Relaxed structures: Fe3Pt

In Fe3Pt, every Fe atom was replaced by Mn, Ni or Ru. Each began in the structure of Fe3Pt, and the atoms and the lattice relaxed within its symmetry.

Mn3Pt (Pm-3m), spin-polarized, not the ground state, relaxed in r2SCAN+rVV10 (VASP) (doubtful):
{"group": "Pm-3m", "cell": {"a": 3.918}, "sites": [["Mn", "3d", 0, 0, 0.5], ["Pt", "1b", 0.5, 0.5, 0.5]]}
